Relaxed structures: CdZn2S2Se

In CdZn2S2Se, one Cd atom in 6 (next to 4 S) was replaced by Ag, In or Hg. All runs used one cell of 36 atoms, in which the atoms and the lattice relaxed.

CdZn2S2Se (Cm), relaxed in r2SCAN+rVV10:
{"group": "Cm", "cell": {"a": 6.861, "b": 3.961, "c": 19.734, "beta": 96.66}, "sites": [["Cd", "2a", 0.0001, 0, 0.0001], ["Cd", "2a", 0.1666, 0, 0.4999], ["S", "2a", 0.0431, 0, 0.1289], ["S", "2a", 0.0986, 0.5, 0.796], ["S", "2a", 0.3164, 0.5, 0.4491], ["S", "2a", 0.3165, 0, 0.9493], ["Se", "2a", 0.2114, 0, 0.6338], ["Se", "2a", 0.4294, 0, 0.2887], ["Zn", "2a", 0.0593, 0.5, 0.6775], ["Zn", "2a", 0.277, 0.5, 0.3313], ["Zn", "2a", 0.277, 0, 0.8312], ["Zn", "2a", 0.3882, 0, 0.1643]]}

CdZn2S2Se (started in Cm), relaxed in HSE06:
{"group": "R3m", "cell": {"a": 4.004, "c": 59.177}, "sites": [["Cd", "3a", 0, 0, 0.0002], ["Cd", "3a", 0, 0, 0.8336], ["S", "3a", 0, 0, 0.1833], ["S", "3a", 0, 0, 0.4013], ["S", "3a", 0, 0, 0.6833], ["S", "3a", 0, 0, 0.9572], ["Se", "3a", 0, 0, 0.5704], ["Se", "3a", 0, 0, 0.7889], ["Zn", "3a", 0, 0, 0.2228], ["Zn", "3a", 0, 0, 0.441], ["Zn", "3a", 0, 0, 0.612], ["Zn", "3a", 0, 0, 0.7228]]}

Ag substituting for Cd (next to 4 S) in CdZn2S2Se (Cm), 1 in 6, spin-polarized, relaxed in r2SCAN:
36
Lattice="5.9414 -3.4303 0.0001 5.9413 3.4301 0 -1.9803 1.1433 19.7351" pbc="T T T"
Cd 3.961 0 0.01
Cd 7.922 0 0.01
S 3.989 -2.303 0.997
S 1.952 1.127 0.997
S 5.941 1.176 0.997
Zn 3.96 -2.286 3.308
Zn 1.982 1.144 3.308
Zn 5.942 1.141 3.308
S 1.98 -1.143 4.027
S 5.942 -1.145 4.028
S 3.962 2.287 4.028
Zn 1.98 -1.143 6.352
Zn 5.942 -1.143 6.352
Zn 3.961 2.286 6.352
Se 3.96 -2.287 7.226
Se 1.98 1.144 7.229
Se 5.941 1.144 7.229
Cd 3.961 -2.287 9.858
Cd 1.981 1.143 9.863
Cd 5.941 1.143 9.863
S -0.001 0.001 10.874
S 3.961 -0.002 10.874
S 7.923 0.001 10.874
Zn -0.003 0.002 13.195
Zn 3.962 -0.005 13.195
Zn 7.927 0.002 13.195
Se 1.976 -1.141 14.046
Se 5.947 -1.141 14.047
Se 3.962 2.281 14.046
Zn 2.002 -1.156 16.519
Zn 5.92 -1.156 16.519
Zn 3.961 2.312 16.519
S 3.961 -2.287 17.191
S 1.98 1.143 17.205
S 5.941 1.143 17.205
Ag 3.961 -2.287 19.707

Ag substituting for Cd (next to 4 S) in CdZn2S2Se (Cm), 1 in 6, spin-polarized, relaxed in PBEsol:
36
Lattice="5.8999 -3.4064 -0.0001 5.8998 3.4062 -0.0001 -1.9669 1.1356 19.5751" pbc="T T T"
Cd 3.933 0 0.016
Cd 7.866 0 0.016
S 3.97 -2.292 0.975
S 1.929 1.114 0.975
S 5.899 1.179 0.975
Zn 3.931 -2.27 3.275
Zn 1.968 1.136 3.274
Zn 5.9 1.133 3.274
S 1.965 -1.135 3.985
S 5.9 -1.137 3.985
S 3.934 2.271 3.985
Zn 1.965 -1.135 6.296
Zn 5.899 -1.134 6.296
Zn 3.932 2.271 6.296
Se 3.932 -2.27 7.169
Se 1.965 1.136 7.172
Se 5.899 1.136 7.172
Cd 3.933 -2.271 9.779
Cd 1.967 1.136 9.784
Cd 5.9 1.135 9.783
S -0.001 0.001 10.781
S 3.933 -0.001 10.781
S 7.868 0.001 10.781
Zn -0.003 0.002 13.087
Zn 3.935 -0.005 13.088
Zn 7.872 0.001 13.088
Se 1.964 -1.134 13.94
Se 5.905 -1.134 13.94
Se 3.934 2.265 13.94
Zn 1.988 -1.147 16.399
Zn 5.879 -1.148 16.399
Zn 3.933 2.295 16.399
S 3.933 -2.271 17.072
S 1.966 1.136 17.072
S 5.9 1.135 17.072
Ag 3.932 -2.271 19.549

Ag substituting for Cd (next to 4 S) in CdZn2S2Se (Cm), 1 in 6, spin-polarized, relaxed in r2SCAN+rVV10:
36
Lattice="5.9116 -3.413 -0.0003 5.9114 3.4127 -0.0001 -1.9713 1.1381 19.6666" pbc="T T T"
Cd 3.94 0 0.008
Cd 7.881 0 0.007
S 3.971 -2.293 0.995
S 1.938 1.12 0.994
S 5.911 1.174 0.994
Zn 3.94 -2.274 3.297
Zn 1.97 1.138 3.297
Zn 5.91 1.138 3.297
S 1.968 -1.136 4.012
S 5.911 -1.138 4.012
S 3.941 2.276 4.012
Zn 1.968 -1.136 6.328
Zn 5.91 -1.136 6.328
Zn 3.939 2.275 6.328
Se 3.939 -2.274 7.201
Se 1.968 1.139 7.205
Se 5.909 1.139 7.205
Cd 3.941 -2.276 9.819
Cd 1.971 1.137 9.825
Cd 5.912 1.137 9.825
S -0.001 0.001 10.84
S 3.941 -0.002 10.84
S 7.884 0.001 10.84
Zn -0.003 0.002 13.15
Zn 3.943 -0.006 13.15
Zn 7.888 0.002 13.15
Se 1.967 -1.136 14.001
Se 5.918 -1.136 14.001
Se 3.942 2.268 14.001
Zn 1.991 -1.149 16.463
Zn 5.892 -1.15 16.462
Zn 3.942 2.298 16.462
S 3.942 -2.276 17.128
S 1.971 1.137 17.146
S 5.912 1.137 17.145
Ag 3.939 -2.274 19.627

In substituting for Cd (next to 4 S) in CdZn2S2Se (Cm), 1 in 6, relaxed in r2SCAN:
36
Lattice="5.9743 -3.4492 -0.0002 5.9742 3.4492 -0.0001 -1.9919 1.15 19.85" pbc="T T T"
S 3.971 -2.293 1.058
S 5.974 1.138 1.056
S 2.001 1.156 1.056
Zn 3.975 -2.295 3.414
Zn 5.974 1.141 3.412
Zn 1.998 1.154 3.413
S 5.974 -1.157 4.089
S 1.984 -1.146 4.089
S 3.989 2.303 4.089
Zn 5.975 -1.152 6.431
Zn 1.987 -1.147 6.431
Zn 3.985 2.3 6.431
Se 3.98 -2.298 7.28
Se 5.974 1.148 7.286
Se 1.992 1.151 7.286
Cd 3.982 -2.299 9.923
Cd 5.974 1.149 9.932
Cd 1.992 1.15 9.932
S -0.002 0.001 10.922
S 3.983 -0.003 10.923
S 7.968 0.001 10.923
Zn -0.002 0.001 13.242
Zn 3.984 -0.003 13.243
Zn 7.969 0.001 13.243
Se 1.986 -1.147 14.084
Se 5.981 -1.147 14.084
Se 3.984 2.292 14.084
Zn 1.975 -1.14 16.532
Zn 5.991 -1.14 16.532
Zn 3.983 2.28 16.532
S 3.984 -2.3 17.183
S 1.992 1.15 17.281
S 5.975 1.149 17.281
In 3.98 -2.298 19.826
Cd 1.99 1.15 19.826
Cd 5.973 1.15 19.826

In substituting for Cd (next to 4 S) in CdZn2S2Se (Cm), 1 in 6, relaxed in PBEsol:
36
Lattice="5.9363 -3.4273 0.0002 5.9364 3.4274 0.0001 -1.9781 1.1422 19.6889" pbc="T T T"
S 3.944 -2.277 1.039
S 5.935 1.129 1.037
S 1.99 1.15 1.037
Zn 3.953 -2.282 3.386
Zn 1.984 1.145 3.384
Zn 5.937 1.137 3.384
S 1.973 -1.139 4.046
S 5.937 -1.148 4.046
S 3.963 2.288 4.046
Zn 1.975 -1.14 6.378
Zn 5.937 -1.144 6.378
Zn 3.959 2.286 6.378
Se 3.955 -2.284 7.223
Se 1.98 1.144 7.228
Se 5.936 1.141 7.228
Cd 3.957 -2.285 9.846
Cd 1.979 1.142 9.852
Cd 5.937 1.142 9.853
S -0.001 0.001 10.828
S 3.958 -0.002 10.829
S 7.917 0.001 10.829
Zn 0.001 0 13.134
Zn 3.959 -0.002 13.135
Zn 7.918 0 13.135
Se 1.977 -1.141 13.975
Se 5.942 -1.142 13.975
Se 3.96 2.28 13.975
Zn 1.961 -1.132 16.411
Zn 5.956 -1.132 16.411
Zn 3.959 2.263 16.411
S 3.959 -2.286 17.068
S 1.98 1.142 17.142
S 5.937 1.142 17.142
In 3.957 -2.284 19.67
Cd 1.979 1.143 19.66
Cd 5.936 1.143 19.66

In substituting for Cd (next to 4 S) in CdZn2S2Se (Cm), 1 in 6, relaxed in r2SCAN+rVV10:
36
Lattice="5.9436 -3.4315 -0.0001 5.9435 3.4315 -0.0001 -1.9815 1.144 19.7832" pbc="T T T"
S 3.951 -2.281 1.057
S 1.99 1.15 1.055
S 5.943 1.133 1.055
Zn 3.955 -2.283 3.405
Zn 1.988 1.148 3.403
Zn 5.943 1.136 3.403
S 5.944 -1.151 4.075
S 1.974 -1.14 4.075
S 3.969 2.291 4.075
Zn 1.976 -1.141 6.409
Zn 5.944 -1.146 6.409
Zn 3.964 2.288 6.409
Se 3.96 -2.286 7.256
Se 1.982 1.145 7.263
Se 5.943 1.142 7.263
Cd 3.962 -2.287 9.884
Cd 1.981 1.144 9.895
Cd 5.943 1.143 9.895
S -0.003 0.002 10.888
S 3.962 -0.003 10.889
S 7.927 0.002 10.889
Zn -0.002 0.001 13.198
Zn 3.963 -0.005 13.199
Zn 7.929 0.001 13.199
Se 1.976 -1.141 14.039
Se 5.951 -1.141 14.039
Se 3.964 2.28 14.039
Zn 1.964 -1.134 16.477
Zn 5.962 -1.134 16.477
Zn 3.963 2.267 16.477
S 3.963 -2.288 17.121
S 1.982 1.144 17.222
S 5.944 1.143 17.222
In 3.96 -2.286 19.752
Cd 1.98 1.144 19.755
Cd 5.943 1.145 19.755

In substituting for Cd (next to 4 S) in CdZn2S2Se (Cm), 1 in 6, relaxed in HSE06:
36
Lattice="6.0143 -3.4724 0.0033 6.0163 3.4757 0.0016 -1.9966 1.1528 19.8705" pbc="T T T"
S 4.013 -2.317 1.024
S 6.012 1.144 1.036
S 2.017 1.169 1.035
Zn 4.007 -2.313 3.407
Zn 6.018 1.149 3.415
Zn 2.016 1.162 3.413
S 2.003 -1.156 4.084
S 6.016 -1.166 4.088
S 4.019 2.321 4.086
Zn 2.005 -1.158 6.444
Zn 6.017 -1.161 6.447
Zn 4.016 2.317 6.445
Se 4.011 -2.315 7.298
Se 2.01 1.158 7.298
Se 6.019 1.157 7.3
Cd 4.012 -2.317 9.949
Cd 2.01 1.156 9.952
Cd 6.02 1.157 9.954
S 0.002 -0.001 10.915
S 4.015 -0.002 10.918
S 8.026 0 10.92
Zn 0.003 -0.001 13.254
Zn 4.015 -0.003 13.257
Zn 8.026 0 13.259
Se 2.005 -1.158 14.099
Se 6.023 -1.157 14.103
Se 4.016 2.31 14.101
Zn 1.991 -1.149 16.562
Zn 6.035 -1.147 16.566
Zn 4.013 2.295 16.565
S 4.011 -2.316 17.248
S 2.008 1.155 17.309
S 6.02 1.159 17.311
In -1.98 1.143 19.866
Cd 2.011 1.15 19.854
Cd 6.026 1.159 19.856

Hg substituting for Cd (next to 4 S) in CdZn2S2Se (Cm), 1 in 6, relaxed in r2SCAN:
36
Lattice="5.9715 -3.4477 -0.0001 5.9715 3.4476 -0.0001 -1.9908 1.1494 19.6899" pbc="T T T"
Cd 3.981 0 0.005
Cd 7.962 0 0.005
S 3.971 -2.293 1.007
S 5.971 1.138 1.007
S 2 1.155 1.007
Zn 3.984 -2.3 3.33
Zn 1.988 1.148 3.33
Zn 5.972 1.152 3.33
S 1.991 -1.149 4.023
S 5.972 -1.149 4.023
S 3.981 2.298 4.023
Zn 1.989 -1.149 6.354
Zn 5.971 -1.149 6.354
Zn 3.98 2.299 6.354
Se 3.98 -2.298 7.212
Se 1.99 1.15 7.213
Se 5.971 1.15 7.213
Cd 3.981 -2.298 9.849
Cd 1.991 1.149 9.85
Cd 5.972 1.149 9.85
S 0 0 10.844
S 3.981 -0.001 10.844
S 7.962 0 10.844
Zn 0 0 13.163
Zn 3.982 -0.001 13.163
Zn 7.963 0 13.162
Se 1.99 -1.149 14.001
Se 5.973 -1.149 14.001
Se 3.981 2.297 14.001
Zn 1.981 -1.144 16.45
Zn 5.98 -1.144 16.45
Zn 3.98 2.288 16.45
S 3.98 -2.298 17.119
S 1.99 1.15 17.156
S 5.971 1.15 17.156
Hg 3.981 -2.298 19.651

Hg substituting for Cd (next to 4 S) in CdZn2S2Se (Cm), 1 in 6, relaxed in PBEsol:
36
Lattice="5.9319 -3.4248 -0.0003 5.9317 3.4246 -0.0002 -1.978 1.1419 19.5383" pbc="T T T"
Cd 3.954 0 0.003
Cd 7.909 0 0.003
S 3.944 -2.277 0.993
S 1.988 1.148 0.993
S 5.932 1.129 0.992
Zn 3.956 -2.284 3.303
Zn 1.976 1.14 3.303
Zn 5.932 1.143 3.303
S 1.977 -1.142 3.986
S 5.932 -1.142 3.985
S 3.955 2.283 3.986
Zn 1.976 -1.141 6.305
Zn 5.931 -1.141 6.305
Zn 3.954 2.284 6.305
Se 3.953 -2.282 7.159
Se 1.976 1.142 7.16
Se 5.931 1.142 7.16
Cd 3.954 -2.283 9.774
Cd 1.977 1.142 9.776
Cd 5.932 1.142 9.775
S -0.001 0 10.754
S 3.954 0 10.754
S 7.909 0 10.754
Zn 0 0 13.059
Zn 3.955 -0.001 13.059
Zn 7.91 0 13.059
Se 1.977 -1.141 13.895
Se 5.933 -1.142 13.895
Se 3.955 2.282 13.895
Zn 1.969 -1.137 16.333
Zn 5.938 -1.137 16.333
Zn 3.953 2.275 16.333
S 3.953 -2.283 16.995
S 1.976 1.142 17.026
S 5.931 1.142 17.026
Hg 3.954 -2.283 19.509

Hg substituting for Cd (next to 4 S) in CdZn2S2Se (Cm), 1 in 6, relaxed in r2SCAN+rVV10:
36
Lattice="5.9418 -3.4305 -0.0001 5.9417 3.4303 -0.0001 -1.9809 1.1437 19.619" pbc="T T T"
Cd 3.961 0 0.001
Cd 7.922 0 0.001
S 3.952 -2.282 1.005
S 1.989 1.149 1.005
S 5.942 1.133 1.005
Zn 3.964 -2.289 3.319
Zn 1.978 1.142 3.319
Zn 5.942 1.147 3.319
S 1.981 -1.144 4.007
S 5.942 -1.143 4.007
S 3.961 2.286 4.007
Zn 1.98 -1.143 6.33
Zn 5.941 -1.143 6.33
Zn 3.96 2.287 6.33
Se 3.96 -2.286 7.187
Se 1.98 1.144 7.188
Se 5.941 1.144 7.188
Cd 3.961 -2.287 9.809
Cd 1.981 1.143 9.811
Cd 5.942 1.143 9.811
S 0 0 10.808
S 3.961 -0.001 10.808
S 7.923 0 10.808
Zn 0 0 13.116
Zn 3.962 -0.001 13.116
Zn 7.924 0 13.116
Se 1.98 -1.143 13.953
Se 5.943 -1.143 13.953
Se 3.962 2.285 13.953
Zn 1.971 -1.138 16.392
Zn 5.95 -1.138 16.392
Zn 3.96 2.276 16.392
S 3.96 -2.287 17.055
S 1.98 1.144 17.093
S 5.941 1.144 17.093
Hg 3.961 -2.287 19.573

Hg substituting for Cd (next to 4 S) in CdZn2S2Se (Cm), 1 in 6, relaxed in HSE06:
36
Lattice="6.0071 -3.4682 0 6.0071 3.4682 0 -2.0024 1.1561 19.7355" pbc="T T T"
Cd 4.005 0 0.012
Cd 8.009 0 0.012
S 3.996 -2.307 0.99
S 6.007 1.146 0.99
S 2.011 1.161 0.99
Zn 4.007 -2.313 3.331
Zn 2 1.155 3.331
Zn 6.007 1.159 3.331
S 2.002 -1.156 4.028
S 6.007 -1.156 4.028
S 4.005 2.312 4.028
Zn 2.002 -1.156 6.375
Zn 6.007 -1.156 6.375
Zn 4.005 2.312 6.375
Se 4.005 -2.312 7.236
Se 2.002 1.156 7.236
Se 6.007 1.156 7.236
Cd 4.005 -2.312 9.88
Cd 2.002 1.156 9.881
Cd 6.007 1.156 9.881
S 0 0 10.851
S 4.005 0 10.851
S 8.01 0 10.851
Zn 0 0 13.189
Zn 4.005 0 13.189
Zn 8.01 0 13.189
Se 2.002 -1.156 14.031
Se 6.007 -1.156 14.031
Se 4.005 2.312 14.031
Zn 1.996 -1.152 16.496
Zn 6.013 -1.152 16.496
Zn 4.005 2.305 16.496
S 4.005 -2.312 17.183
S 2.002 1.156 17.204
S 6.007 1.156 17.204
Hg 4.005 -2.312 19.721
